Relaxed structures: Y2O3

Films of Y2O3 with (11-20) faces were cut to different thicknesses. Each has the bulk's composition, and bare surfaces. The in-plane lattice was held at the bulk's, and all atoms relaxed.

The (11-20) surface of Y2O3 (P-3m1), 3.7 Å film, relaxed in PBE (VASP):
10
Lattice="5.8981 0 0 0 6.3561 0 0 0 14.8348" pbc="T T F"
O 2.176 1.079 6.383
O 3.722 5.277 6.383
Y 4.382 1.103 6.729
Y 1.516 5.253 6.729
O 0 3.178 6.923
O 0 0 7.912
Y 1.516 2.075 8.106
Y 4.382 4.281 8.106
O 3.722 2.099 8.451
O 2.176 4.257 8.451
